Relaxed structures from a DFT study of Si on Cd's site in CdS (P63mc)

They can include metastable forms and reference structures, such as a clean host or a free molecule. Learned potentials proposed many of the starting structures, and made any amorphous part.

A periodic cell (Cd23S24Si, charge +2), relaxed in r2SCAN+rVV10:
48
Lattice="8.2872 0 -6.7361 -4.1436 7.1769 -6.7361 4.1436 7.1769 6.7361" pbc="T T T"
S 4.108 4.781 -7.58
S 6.194 8.337 -7.625
S 2.036 8.392 -7.625
Cd 6.248 13.119 -6.752
Cd 4.145 2.444 -6.671
Si 8.283 2.388 -6.734
Cd 2.04 5.998 -6.729
Cd 6.159 5.956 -6.749
Cd 8.267 9.528 -6.729
Cd 4.13 9.56 -6.733
S 8.297 2.397 -4.559
S 2.044 5.986 -4.181
S 6.215 5.985 -4.235
S 8.311 9.548 -4.182
S 0.01 9.58 -4.235
S 4.151 9.577 -4.202
S 6.229 13.163 -4.237
S 4.131 2.406 -4.145
S -2.061 5.964 -4.145
Cd 6.198 1.174 -3.42
Cd 0.018 4.733 -3.391
Cd 4.137 4.825 -3.378
Cd 8.277 4.822 -3.421
Cd -2.018 8.366 -3.417
Cd 2.082 8.382 -3.368
Cd 6.22 8.377 -3.368
Cd 8.271 11.939 -3.378
Cd 0.046 11.959 -3.377
Cd 4.159 11.967 -3.368
S 8.313 4.782 -0.891
S 4.157 4.804 -0.843
S 2.035 8.299 -0.829
S 6.28 8.381 -0.829
S 0.002 11.929 -0.843
S 4.094 12.009 -0.829
S 1.761 1.349 -0.709
S 0.003 4.437 -0.709
S 10.648 8.551 -0.708
Cd 4.134 9.56 -0.099
Cd 4.139 2.44 -0.014
Cd 6.248 5.985 0.005
Cd 2.115 5.941 0.068
Cd 2.012 13.123 0.066
S 4.151 9.57 2.465
S 2.092 5.993 2.594
S 6.239 6.012 2.553
Cd 2.119 8.41 3.341
Cd 6.175 8.393 3.344

A periodic cell (Cd23S24Si), relaxed in r2SCAN+rVV10:
48
Lattice="8.2872 0 -6.7361 -4.1436 7.1769 -6.7361 4.1436 7.1769 6.7361" pbc="T T T"
Cd 4.189 4.833 -10.092
Cd 6.31 8.303 -9.888
Cd 1.999 8.365 -9.913
S 4.165 9.562 -9.906
S 4.162 4.78 -7.553
S 1.853 8.327 -7.37
S 6.357 8.214 -7.348
Cd 4.138 9.566 -7.07
Cd -2.105 6.081 -6.815
Cd 6.308 5.8 -6.658
Cd 2.049 5.907 -6.715
Si 8.253 2.389 -6.594
S 4.154 9.577 -4.385
S 4.185 2.358 -4.269
S -2.051 6.031 -4.26
S 2.088 5.936 -4.168
S 8.328 9.611 -4.166
S 6.252 5.925 -4.137
S -0.042 9.575 -4.139
S 6.254 13.216 -4.14
Cd -0.025 4.741 -3.499
Cd 2.114 8.391 -3.49
Cd 6.196 8.384 -3.498
Cd 4.154 11.937 -3.485
Cd 4.164 4.73 -3.366
Cd 8.327 4.867 -3.169
S 1.778 1.354 -0.903
S -0.012 4.459 -0.921
S 2.056 8.304 -0.922
S 6.259 8.393 -0.929
S 10.616 8.528 -0.931
S 4.084 11.999 -0.917
S 4.127 4.753 -0.824
S -0.023 11.984 -0.823
S 8.345 4.987 -0.624
Cd 4.134 9.568 -0.196
Cd 1.99 5.899 -0.095
Cd 8.367 9.529 -0.091
Cd 6.151 6.031 0.025
Cd 0.072 9.595 0.025
Cd 3.933 2.388 0.079
Cd 10.454 6.151 0.076
S 4.154 9.566 2.349
S 2.033 5.961 2.461
S 6.178 6.001 2.571
Cd 2.125 8.362 3.223
Cd 6.205 8.425 3.258
Cd 4.099 4.804 3.372

A periodic cell (Cd23S24Si), relaxed in r2SCAN+rVV10:
48
Lattice="8.2872 0 -6.7361 -4.1436 7.1769 -6.7361 4.1436 7.1769 6.7361" pbc="T T T"
Cd 4.185 4.813 -10.073
Cd 1.972 8.33 -9.931
Cd 6.307 8.314 -9.919
S 4.14 9.557 -9.902
S 4.15 4.779 -7.535
S 6.349 8.227 -7.377
S 1.858 8.308 -7.382
Cd 4.127 9.559 -7.129
Cd -2.102 6.049 -6.756
Cd 2.026 5.897 -6.687
Cd 6.283 5.826 -6.647
Si 8.261 2.359 -6.526
S 4.145 9.571 -4.401
S 4.16 2.36 -4.228
S -2.043 6.007 -4.209
S 8.323 9.594 -4.16
S 2.079 5.935 -4.146
S 6.232 5.951 -4.129
S -0.015 9.575 -4.119
S 6.239 13.179 -4.132
Cd 2.135 8.384 -3.458
Cd 6.179 8.408 -3.47
Cd 4.138 11.907 -3.459
Cd -0.012 4.733 -3.409
Cd 4.16 4.736 -3.343
Cd 8.307 4.874 -3.197
S 2.07 8.295 -0.891
S 6.258 8.405 -0.9
S 10.609 8.512 -0.871
S 4.078 11.975 -0.891
S 1.793 1.35 -0.835
S -0.006 4.454 -0.843
S 4.141 4.766 -0.804
S -0.008 11.969 -0.799
S 8.335 4.974 -0.655
Cd 4.136 9.555 -0.121
Cd 2.017 5.898 -0.044
Cd 6.173 6.046 0.042
Cd 8.357 9.547 -0.04
Cd 0.075 9.564 0.037
Cd 3.976 2.409 0.104
Cd 10.445 6.1 0.086
S 4.153 9.561 2.417
S 2.045 5.969 2.506
S 6.183 5.997 2.581
Cd 2.115 8.365 3.29
Cd 6.196 8.406 3.33
Cd 4.112 4.803 3.399

A periodic cell (Cd23S24Si), relaxed in r2SCAN+rVV10:
48
Lattice="8.2872 0 -6.7361 -4.1436 7.1769 -6.7361 4.1436 7.1769 6.7361" pbc="T T T"
Cd 4.238 4.793 -10.091
Cd 2.029 8.327 -9.915
S 4.214 9.525 -9.88
S 4.183 4.743 -7.554
S 1.878 8.295 -7.372
S 6.402 8.17 -7.341
Cd 4.175 9.529 -7.13
Cd 2.063 5.872 -6.716
Cd 6.347 13.282 -6.653
Si 8.259 2.354 -6.566
Cd 6.324 5.753 -6.65
S 4.199 9.549 -4.415
S 4.208 2.315 -4.26
S 2.128 5.9 -4.172
S -1.998 5.986 -4.245
S 8.377 9.575 -4.178
S 6.292 5.889 -4.133
S 0.013 9.546 -4.12
S 6.3 13.178 -4.137
Cd 0.029 4.686 -3.493
Cd 2.18 8.357 -3.506
Cd 6.238 8.356 -3.529
Cd 4.193 11.901 -3.501
Cd 4.206 4.689 -3.365
Cd 8.37 4.846 -3.161
Cd -1.914 8.258 -3.142
S 6.296 8.361 -0.954
S 1.795 1.322 -0.853
S 0.02 4.415 -0.904
S 2.1 8.258 -0.936
S 10.645 8.491 -0.921
S 4.106 11.967 -0.927
S 4.168 4.72 -0.824
S 0.008 11.942 -0.826
S 8.375 4.96 -0.624
Cd 4.175 9.533 -0.22
Cd 2.036 5.859 -0.092
Cd 8.383 9.5 -0.079
Cd 2.06 13.204 -0.059
Cd 6.184 6.016 0.032
Cd 0.124 9.549 0.016
Cd 3.971 2.367 0.102
S 4.205 9.525 2.327
S 2.07 5.935 2.46
S 6.217 5.976 2.572
Cd 2.177 8.337 3.219
Cd 6.231 8.393 3.305
Cd 4.138 4.781 3.369

A periodic cell (Cd47S48Si, charge +2), relaxed in r2SCAN+rVV10:
96
Lattice="0 0 13.4722 12.4308 7.1769 0 0 14.3539 0" pbc="T T T"
Cd 4.14 2.451 0.022
Cd 2.124 5.94 0.047
Cd 6.229 5.988 0.012
Cd 8.285 9.63 0.047
Si 12.428 9.563 0.006
Cd 2.002 13.116 0.047
Cd 10.292 13.117 0.024
Cd 6.183 13.161 0.013
Cd 12.426 16.712 0.012
Cd 10.407 20.292 0.023
S 0 2.387 2.175
S 4.146 2.411 2.533
S 6.225 5.983 2.543
S 0.001 9.556 2.543
S 4.144 9.566 2.529
S 10.341 13.142 2.534
S 6.206 13.159 2.544
S 8.29 16.742 2.519
S 10.378 20.32 2.533
S 2.09 5.966 2.552
S 8.29 9.588 2.552
S 2.052 13.145 2.552
Cd 10.322 8.341 3.319
Cd 12.426 12.005 3.318
Cd 2.121 15.527 3.32
Cd 4.176 4.794 3.416
Cd 2.079 8.382 3.391
Cd 6.203 8.37 3.391
Cd 4.15 11.946 3.391
Cd 8.261 11.98 3.417
Cd 6.228 15.55 3.381
Cd 10.353 15.553 3.381
Cd 8.285 19.124 3.381
Cd 12.425 19.102 3.416
S 2.057 1.204 5.839
S 10.376 8.378 5.838
S 12.429 11.939 5.838
S 4.142 4.778 5.942
S 2.076 8.36 5.921
S 6.221 8.38 5.921
S 4.13 11.96 5.921
S 8.29 11.959 5.943
S 10.355 15.532 5.913
S 6.205 15.555 5.912
S 8.3 19.14 5.913
S 12.427 19.137 5.942
Cd 0 2.389 6.682
Cd 2.056 5.968 6.735
Cd 6.225 5.982 6.735
Cd 10.358 5.997 6.743
Cd 8.303 9.558 6.736
Cd 10.376 13.145 6.744
Cd 2.069 13.172 6.737
Cd 6.205 13.16 6.736
Cd 4.129 16.733 6.743
Cd 8.287 16.743 6.736
Cd 12.428 16.731 6.736
Cd 4.143 9.566 6.756
S 0.002 2.388 9.223
S 2.047 5.963 9.294
S 6.224 5.984 9.274
S 10.36 6.011 9.302
S 8.315 9.55 9.296
S 0.002 9.556 9.274
S 4.144 9.565 9.3
S 10.39 13.134 9.303
S 2.073 13.185 9.296
S 6.207 13.157 9.274
S 4.117 16.727 9.302
S 8.289 16.741 9.282
Cd 2.037 1.209 10.082
Cd 0.008 4.739 10.083
Cd 4.155 4.789 10.055
Cd 2.071 8.367 10.106
Cd 6.219 8.371 10.106
Cd 10.394 8.395 10.082
Cd 0.001 11.946 10.055
Cd 4.142 11.959 10.106
Cd 8.277 11.962 10.055
Cd 6.218 15.546 10.094
Cd 10.36 15.545 10.093
Cd 8.287 19.133 10.092
S 4.155 4.792 12.603
S 8.32 4.817 12.641
S 8.257 11.963 12.602
S 10.367 15.486 12.641
S 6.155 15.559 12.642
S 12.426 19.108 12.603
S 2.056 8.306 12.652
S 6.27 8.387 12.652
S 4.088 11.994 12.652
S 1.766 1.36 12.765
S -0.001 4.432 12.766
S 10.655 8.543 12.766
Cd 4.14 9.562 13.463
Cd 8.282 16.738 13.454

A periodic cell (Cd47S48Si), relaxed in r2SCAN+rVV10:
96
Lattice="0 0 13.4722 12.4308 7.1769 0 0 14.3539 0" pbc="T T T"
Cd 4.131 9.555 0.003
Cd 6.197 5.971 0.053
Cd 6.195 13.147 0.062
Cd 12.415 16.735 0.055
Si 12.411 9.562 0.163
S 2.052 5.97 2.507
S 10.351 5.989 2.507
S 4.139 9.559 2.541
S 8.29 9.551 2.503
S 10.371 13.14 2.505
S 2.073 13.157 2.505
S 4.125 16.726 2.513
S 8.282 16.735 2.535
S 6.197 5.958 2.585
S 6.223 13.146 2.593
S 12.421 16.751 2.586
Cd 4.105 4.756 3.383
Cd 2.072 8.357 3.372
Cd 6.217 8.37 3.368
Cd 4.13 11.949 3.376
Cd 8.314 11.935 3.38
Cd 10.343 15.524 3.371
Cd 6.203 15.56 3.377
Cd 8.299 19.126 3.371
Cd 12.426 19.167 3.38
S 0 2.381 3.455
Cd 10.266 8.319 3.481
Cd 12.43 12.052 3.486
Cd 2.156 15.481 3.487
S 4.128 4.777 5.924
S 2.074 8.374 5.912
S 6.184 8.368 5.908
S 4.137 11.929 5.915
S 8.271 11.948 5.921
S 6.222 15.547 5.914
S 10.328 15.549 5.912
S 8.275 19.106 5.911
S 12.424 19.125 5.922
S 10.203 8.281 6.033
S 12.419 12.116 6.038
S 2.208 15.448 6.038
Cd 12.424 9.556 6.24
Cd 6.217 5.975 6.715
Cd 6.19 13.155 6.721
Cd 12.414 16.718 6.72
Cd 2.109 6.014 6.823
Cd 4.132 9.554 6.763
Cd 8.214 9.579 6.816
Cd 2.074 13.077 6.828
Cd 10.292 13.182 6.814
Cd 8.277 16.736 6.777
Cd 4.193 16.763 6.817
Cd 10.343 20.258 6.811
S 12.422 9.563 8.954
S 6.212 5.971 9.266
S 4.132 9.558 9.312
S 8.257 9.566 9.35
S 6.202 13.152 9.271
S 8.281 16.736 9.319
S 12.422 16.733 9.269
S 10.349 20.312 9.347
S 2.078 5.986 9.354
S 2.071 13.127 9.361
S 10.341 13.155 9.351
S 4.147 16.744 9.354
Cd 1.972 1.233 9.961
Cd -0.001 4.677 9.958
Cd 10.43 8.421 9.95
Cd 4.159 4.788 10.136
Cd 8.261 4.779 10.144
Cd 6.19 8.34 10.146
Cd 8.258 11.966 10.133
Cd 6.215 15.522 10.149
Cd 10.366 15.555 10.145
Cd 12.42 19.105 10.139
Cd 2.05 8.387 10.151
Cd 4.167 11.945 10.151
S 1.789 1.341 12.566
S 10.611 8.521 12.552
S 12.416 11.644 12.558
S 4.131 4.775 12.672
S 8.304 4.817 12.685
S 2.041 8.316 12.689
S 6.253 8.373 12.684
S 4.095 11.987 12.69
S 8.264 11.958 12.67
S 6.148 15.548 12.688
S 10.361 15.491 12.686
S 12.411 19.124 12.674
Cd 4.015 2.366 13.445
Cd 1.986 5.88 13.442
Cd 10.383 6.082 13.44
Cd 8.389 9.548 13.435
Cd 10.412 13.058 13.436
Cd 2.011 13.252 13.438
Cd 8.27 16.738 13.47

A periodic cell (Cd23S24Si), relaxed in r2SCAN+rVV10:
48
Lattice="8.2872 0 -6.7361 -4.1436 7.1769 -6.7361 4.1436 7.1769 6.7361" pbc="T T T"
Cd 4.15 4.794 -10.113
Cd 2.087 8.383 -10.1
S 4.148 4.774 -7.574
S 2.056 8.373 -7.57
S 6.218 8.363 -7.556
Si 8.251 2.387 -6.724
Cd 2.075 5.977 -6.748
Cd 6.227 5.963 -6.744
Cd 4.139 9.56 -6.749
S 4.155 2.389 -4.211
S 8.315 2.386 -4.206
S -2.063 5.983 -4.213
S 2.082 5.986 -4.208
S 6.231 5.974 -4.206
S 0.005 9.566 -4.202
S 4.153 9.575 -4.207
S 8.29 9.577 -4.204
S 6.223 13.172 -4.208
Cd 2.079 1.203 -3.374
Cd 0.01 4.791 -3.392
Cd 4.152 4.785 -3.385
Cd 8.299 4.784 -3.356
Cd 2.085 8.38 -3.376
Cd 6.223 8.372 -3.382
Cd 4.153 11.969 -3.382
Cd -2.054 8.363 -3.35
S 2.004 1.244 -0.816
S 0.011 4.725 -0.846
S 4.135 4.78 -0.846
S 8.272 4.779 -0.823
S 2.065 8.371 -0.84
S 6.197 8.365 -0.841
S 10.374 8.376 -0.845
S -0.006 11.967 -0.837
S 4.143 11.966 -0.841
Cd 4.131 2.393 -0.001
Cd 2.065 5.977 -0.015
Cd 6.2 5.978 -0.001
Cd 10.347 5.973 -0.009
Cd 0 9.572 -0.005
Cd 4.135 9.571 -0.014
Cd 8.275 9.55 -0.017
Cd 2.068 13.168 -0.016
S 2.074 5.975 2.522
S 6.213 5.985 2.539
S 4.149 9.573 2.521
Cd 2.072 8.37 3.345
Cd 4.143 4.782 3.362

A periodic cell (Cd23S24Si), relaxed in r2SCAN+rVV10:
48
Lattice="8.2872 0 -6.7361 -4.1436 7.1769 -6.7361 4.1436 7.1769 6.7361" pbc="T T T"
S 2.088 8.356 -7.681
S 6.202 8.401 -7.665
S 4.138 4.768 -7.581
Cd 2.072 5.994 -6.764
Cd 6.196 6.02 -6.796
Cd 4.128 9.543 -6.782
Cd 8.269 9.546 -6.753
Cd 0.067 9.576 -6.775
Cd 6.147 13.058 -6.783
S 8.309 2.391 -4.491
S 6.22 6.003 -4.251
S 4.128 2.407 -4.184
S -2.054 5.967 -4.187
S 2.079 6.001 -4.221
S 0.038 9.582 -4.234
S 4.157 9.581 -4.246
S 8.295 9.557 -4.212
S 6.221 13.137 -4.24
Cd 6.245 1.199 -3.499
Cd 8.292 4.774 -3.483
Cd -2.058 8.393 -3.475
Cd 4.16 4.816 -3.392
Cd 2.105 8.389 -3.371
Cd 6.214 8.385 -3.374
Cd 0.039 11.962 -3.374
Cd 4.155 11.959 -3.366
Cd 8.288 11.951 -3.385
Cd 2.079 1.201 -3.288
Cd 0.035 4.811 -3.312
Cd 10.345 8.373 -3.294
S 8.223 4.729 -0.934
S 4.144 4.791 -0.853
S 0.041 4.835 -0.775
S 10.248 8.298 -0.767
S 2.083 8.407 -0.84
S 6.149 8.362 -0.841
S -0.004 11.95 -0.836
S 4.155 11.94 -0.832
S 2.08 1.199 -0.739
Si -0.038 2.382 -0.183
Cd 2.122 6.035 0.019
Cd 6.221 5.974 -0.011
Cd 8.202 9.558 0.012
Cd 2.079 13.113 0.013
Cd 4.13 9.576 0.078
S 6.239 6.008 2.534
S 2.105 5.993 2.551
S 4.141 9.578 2.617

A periodic cell (Cd23S24Si, charge +2), relaxed in HSE06:
48
Lattice="8.2872 0 -6.7361 -4.1436 7.1769 -6.7361 4.1436 7.1769 6.7361" pbc="T T T"
S 4.106 4.783 -7.579
S 6.197 8.338 -7.623
S 2.039 8.39 -7.623
Si 8.283 2.39 -6.733
Cd 4.132 2.452 -6.669
Cd 2.039 5.996 -6.728
Cd 6.149 5.958 -6.744
Cd 8.272 9.528 -6.728
Cd 4.132 9.562 -6.728
Cd 6.252 13.107 -6.746
S 8.295 2.396 -4.558
S 2.049 5.985 -4.183
S 6.211 5.988 -4.232
S 8.309 9.55 -4.183
S 0.013 9.582 -4.232
S 4.15 9.575 -4.199
S 6.226 13.156 -4.233
S 4.128 2.407 -4.148
S -2.062 5.961 -4.147
Cd 6.184 1.165 -3.419
Cd 0.02 4.731 -3.406
Cd 4.137 4.825 -3.376
Cd 8.277 4.836 -3.421
Cd -2.008 8.36 -3.417
Cd 2.081 8.378 -3.367
Cd 6.221 8.379 -3.368
Cd 8.27 11.938 -3.377
Cd 0.046 11.96 -3.376
Cd 4.154 11.966 -3.367
S 8.312 4.785 -0.889
S 4.158 4.806 -0.843
S 2.04 8.305 -0.829
S 6.275 8.381 -0.83
S 0.005 11.927 -0.843
S 4.096 12.004 -0.829
S 1.759 1.351 -0.713
S 0.005 4.436 -0.713
S 10.65 8.553 -0.71
Cd 4.136 9.56 -0.093
Cd 4.149 2.448 -0.009
Cd 6.245 5.988 0.006
Cd 2.127 5.949 0.07
Cd 2.014 13.11 0.068
S 4.151 9.57 2.467
S 2.095 5.995 2.591
S 6.237 6.009 2.552
Cd 2.119 8.412 3.328
Cd 6.171 8.392 3.33

A periodic cell (Cd23S24Si), relaxed in HSE06:
48
Lattice="8.2872 0 -6.7361 -4.1436 7.1769 -6.7361 4.1436 7.1769 6.7361" pbc="T T T"
Cd 4.187 4.826 -10.096
Cd 6.302 8.308 -9.907
Cd 1.995 8.357 -9.925
S 4.158 9.565 -9.883
S 4.157 4.781 -7.557
S 6.35 8.22 -7.371
S 1.862 8.329 -7.386
Cd 4.137 9.567 -7.085
Cd -2.106 6.066 -6.805
Cd 6.294 5.811 -6.659
Cd 2.042 5.912 -6.719
Si 8.263 2.388 -6.581
S 4.152 9.575 -4.383
S 4.171 2.36 -4.258
S 2.086 5.938 -4.177
S -2.047 6.019 -4.25
S 8.328 9.605 -4.177
S 6.245 5.936 -4.142
S -0.037 9.577 -4.141
S 6.25 13.205 -4.146
Cd -0.018 4.737 -3.487
Cd 2.114 8.391 -3.491
Cd 6.195 8.39 -3.497
Cd 4.151 11.934 -3.489
Cd 4.163 4.735 -3.367
Cd 8.322 4.869 -3.185
S 1.781 1.354 -0.895
S -0.01 4.457 -0.905
S 2.06 8.303 -0.919
S 6.262 8.396 -0.924
S 10.625 8.531 -0.913
S 4.084 11.994 -0.917
S 4.129 4.76 -0.826
S -0.018 11.98 -0.824
S 8.345 4.98 -0.647
Cd 4.136 9.565 -0.188
Cd 2.003 5.904 -0.081
Cd 8.362 9.541 -0.079
Cd 6.161 6.032 0.017
Cd 0.07 9.585 0.019
Cd 3.95 2.397 0.078
Cd 10.451 6.133 0.073
S 4.152 9.567 2.353
S 2.038 5.974 2.474
S 6.178 5.998 2.558
Cd 2.126 8.372 3.239
Cd 6.197 8.418 3.262
Cd 4.103 4.804 3.372

A periodic cell (Cd23S24Si, charge +1, net moment 1 μB), relaxed in HSE06:
48
Lattice="8.2872 0 -6.7361 -4.1436 7.1769 -6.7361 4.1436 7.1769 6.7361" pbc="T T T"
S 4.114 4.774 -7.561
S 6.193 8.334 -7.596
S 2.032 8.385 -7.598
Cd 4.135 2.428 -6.667
Si 8.277 2.386 -6.726
Cd 6.166 5.95 -6.733
Cd 2.045 5.995 -6.716
Cd 8.262 9.529 -6.714
Cd 4.126 9.556 -6.717
Cd 6.237 13.123 -6.733
S 8.299 2.394 -4.531
S 2.063 5.982 -4.171
S 6.228 5.982 -4.216
S 0.007 9.579 -4.211
S 4.153 9.58 -4.183
S 8.313 9.559 -4.17
S 6.232 13.169 -4.214
S 4.14 2.402 -4.14
S -2.053 5.973 -4.142
Cd 6.213 1.184 -3.392
Cd 0.024 4.742 -3.383
Cd 4.153 4.819 -3.359
Cd 8.287 4.814 -3.39
Cd -2.035 8.377 -3.388
Cd 2.081 8.379 -3.357
Cd 6.228 8.378 -3.36
Cd 0.039 11.96 -3.357
Cd 4.16 11.975 -3.356
Cd 8.281 11.951 -3.361
S 8.303 4.781 -0.861
S 4.15 4.801 -0.824
S 2.034 8.31 -0.82
S 6.262 8.374 -0.82
S -0.001 11.934 -0.821
S 4.098 12.004 -0.817
S 1.768 1.353 -0.709
S 0.008 4.441 -0.716
S 10.633 8.537 -0.709
Cd 4.129 9.56 -0.083
Cd 4.138 2.436 0.008
Cd 6.239 5.983 0.022
Cd 2.102 5.947 0.066
Cd 2.016 13.124 0.074
S 4.148 9.572 2.48
S 2.092 5.989 2.592
S 6.233 6.014 2.57
Cd 2.113 8.402 3.358
Cd 6.178 8.402 3.352

A periodic cell (Cd23S24Si, charge +2), relaxed in DD-RSH-CAM:
48
Lattice="8.2872 0 -6.7361 -4.1436 7.1769 -6.7361 4.1436 7.1769 6.7361" pbc="T T T"
S 4.107 4.783 -7.579
S 6.196 8.337 -7.625
S 2.038 8.391 -7.624
Si 8.283 2.389 -6.732
Cd 4.137 2.45 -6.669
Cd 2.039 5.997 -6.728
Cd 6.154 5.955 -6.747
Cd 8.271 9.529 -6.728
Cd 4.132 9.562 -6.728
Cd 6.253 13.112 -6.75
S 8.295 2.396 -4.566
S 2.047 5.984 -4.182
S 6.212 5.987 -4.234
S 8.31 9.549 -4.182
S 0.012 9.582 -4.234
S 4.15 9.575 -4.197
S 6.226 13.157 -4.235
S 4.128 2.406 -4.146
S -2.061 5.961 -4.145
Cd 6.188 1.167 -3.422
Cd 0.02 4.73 -3.402
Cd 4.137 4.825 -3.377
Cd 8.277 4.832 -3.424
Cd -2.012 8.363 -3.42
Cd 2.079 8.378 -3.367
Cd 6.222 8.377 -3.368
Cd 8.27 11.938 -3.377
Cd 0.046 11.959 -3.376
Cd 4.155 11.967 -3.367
S 8.313 4.785 -0.891
S 4.158 4.806 -0.842
S 2.039 8.302 -0.828
S 6.279 8.381 -0.828
S 0.005 11.928 -0.842
S 4.094 12.006 -0.828
S 1.752 1.355 -0.709
S 0.006 4.427 -0.71
S 10.658 8.558 -0.707
Cd 4.136 9.561 -0.094
Cd 4.144 2.446 -0.012
Cd 6.245 5.987 0.006
Cd 2.123 5.945 0.07
Cd 2.012 13.116 0.068
S 4.151 9.57 2.465
S 2.094 5.995 2.593
S 6.237 6.011 2.553
Cd 2.121 8.413 3.333
Cd 6.169 8.393 3.334

A periodic cell (Cd23S24Si), relaxed in DD-RSH-CAM:
48
Lattice="8.2872 0 -6.7361 -4.1436 7.1769 -6.7361 4.1436 7.1769 6.7361" pbc="T T T"
Cd 4.188 4.827 -10.097
Cd 6.302 8.307 -9.903
Cd 1.994 8.358 -9.921
S 4.159 9.565 -9.886
S 4.158 4.781 -7.557
S 6.351 8.218 -7.364
S 1.861 8.33 -7.38
Cd 4.138 9.567 -7.092
Cd -2.107 6.069 -6.808
Cd 6.295 5.808 -6.658
Cd 2.042 5.911 -6.718
Si 8.262 2.388 -6.58
S 4.152 9.575 -4.392
S 4.172 2.359 -4.261
S -2.047 6.02 -4.253
S 2.085 5.937 -4.174
S 8.329 9.605 -4.175
S 6.246 5.934 -4.141
S -0.039 9.577 -4.14
S 6.251 13.206 -4.144
Cd -0.02 4.735 -3.485
Cd 2.115 8.392 -3.494
Cd 6.194 8.39 -3.501
Cd 4.151 11.933 -3.492
Cd 4.163 4.734 -3.367
Cd 8.322 4.869 -3.18
S 1.774 1.358 -0.892
S -0.01 4.448 -0.903
S 2.06 8.302 -0.921
S 6.263 8.396 -0.927
S 10.632 8.535 -0.911
S 4.083 11.995 -0.919
S 4.128 4.759 -0.826
S -0.018 11.981 -0.824
S 8.346 4.981 -0.641
Cd 4.137 9.565 -0.191
Cd 2.001 5.902 -0.084
Cd 8.365 9.54 -0.082
Cd 6.16 6.033 0.019
Cd 0.071 9.586 0.021
Cd 3.947 2.397 0.079
Cd 10.454 6.136 0.074
S 4.152 9.566 2.35
S 2.037 5.974 2.471
S 6.177 5.999 2.56
Cd 2.129 8.371 3.24
Cd 6.196 8.42 3.264
Cd 4.101 4.804 3.371

A periodic cell (Cd23S24Si, charge +1, net moment 1 μB), relaxed in DD-RSH-CAM:
48
Lattice="8.2872 0 -6.7361 -4.1436 7.1769 -6.7361 4.1436 7.1769 6.7361" pbc="T T T"
S 4.115 4.773 -7.56
S 6.192 8.333 -7.597
S 2.031 8.386 -7.599
Cd 4.141 2.425 -6.667
Si 8.277 2.385 -6.726
Cd 6.171 5.947 -6.736
Cd 2.046 5.996 -6.716
Cd 8.261 9.529 -6.715
Cd 4.126 9.556 -6.717
Cd 6.237 13.129 -6.736
S 8.299 2.394 -4.539
S 2.062 5.981 -4.17
S 6.229 5.981 -4.218
S 0.005 9.578 -4.212
S 4.153 9.579 -4.181
S 8.315 9.559 -4.169
S 6.232 13.17 -4.216
S 4.141 2.401 -4.139
S -2.052 5.975 -4.141
Cd 2.034 1.226 -3.38
Cd 6.218 1.187 -3.394
Cd 0.023 4.741 -3.378
Cd 4.153 4.819 -3.359
Cd 8.288 4.808 -3.392
Cd -2.04 8.38 -3.39
Cd 2.079 8.379 -3.357
Cd 6.229 8.377 -3.36
Cd 0.038 11.959 -3.356
Cd 4.16 11.976 -3.356
Cd 8.282 11.952 -3.361
S 8.304 4.781 -0.861
S 4.149 4.8 -0.823
S 2.033 8.309 -0.819
S 6.264 8.375 -0.819
S -0.001 11.936 -0.82
S 4.097 12.005 -0.816
S 1.761 1.357 -0.706
S 0.008 4.433 -0.714
S 10.639 8.541 -0.707
Cd 4.129 9.56 -0.084
Cd 4.133 2.433 0.005
Cd 6.239 5.982 0.022
Cd 2.098 5.944 0.065
Cd 2.016 13.13 0.073
S 4.147 9.572 2.48
S 2.091 5.989 2.592
S 6.233 6.015 2.571
Cd 2.114 8.402 3.363
